Relaxed structures: Pd3Ni3GeSi2

Biaxial strain was applied to Pd3Ni3GeSi2 in the (0001) plane. Positive strain is tensile. The atoms and the rest of the lattice relaxed, so that the only stress is the imposed one.

Pd3Ni3GeSi2 (P-6), relaxed in PBE (GPAW):
{"group": "P-6", "cell": {"a": 6.221, "c": 3.528}, "sites": [["Ge", "1e", "2/3", "1/3", 0], ["Ni", "3j", 0.0004, 0.25, 0], ["Pd", "3k", 0.0186, 0.6112, 0.5], ["Si", "1b", 0, 0, 0.5], ["Si", "1c", "1/3", "2/3", 0]]}

Pd3Ni3GeSi2 (P-6), +0.5% biaxial strain in the (0001) plane, relaxed in PBE (GPAW):
{"group": "P-6", "cell": {"a": 6.253, "c": 3.5}, "sites": [["Ge", "1e", "2/3", "1/3", 0], ["Ni", "3j", 0.2505, 0.0001, 0], ["Pd", "3k", 0.019, 0.6122, 0.5], ["Si", "1b", 0, 0, 0.5], ["Si", "1c", "1/3", "2/3", 0]]}

Pd3Ni3GeSi2 (P-6), +1% biaxial strain in the (0001) plane, relaxed in PBE (GPAW):
{"group": "P-6", "cell": {"a": 6.284, "c": 3.474}, "sites": [["Ge", "1e", "2/3", "1/3", 0], ["Ni", "3j", 0.2514, 0.0006, 0], ["Pd", "3k", 0.0193, 0.6131, 0.5], ["Si", "1b", 0, 0, 0.5], ["Si", "1c", "1/3", "2/3", 0]]}

Pd3Ni3GeSi2 (P-6), +1.5% biaxial strain in the (0001) plane, relaxed in PBE (GPAW):
{"group": "P-6", "cell": {"a": 6.315, "c": 3.449}, "sites": [["Ge", "1e", "2/3", "1/3", 0], ["Ni", "3j", 0.2523, 0.001, 0], ["Pd", "3k", 0.0196, 0.614, 0.5], ["Si", "1b", 0, 0, 0.5], ["Si", "1c", "1/3", "2/3", 0]]}

Pd3Ni3GeSi2 (P-6), +1.5% biaxial strain in the (0001) plane, other dimensions held, relaxed in PBE (GPAW):
{"group": "P-6", "cell": {"a": 6.315, "c": 3.528}, "sites": [["Ge", "1e", "2/3", "1/3", 0], ["Ni", "3j", 0.251, 0.0009, 0], ["Pd", "3k", 0.0214, 0.6145, 0.5], ["Si", "1b", 0, 0, 0.5], ["Si", "1c", "1/3", "2/3", 0]]}
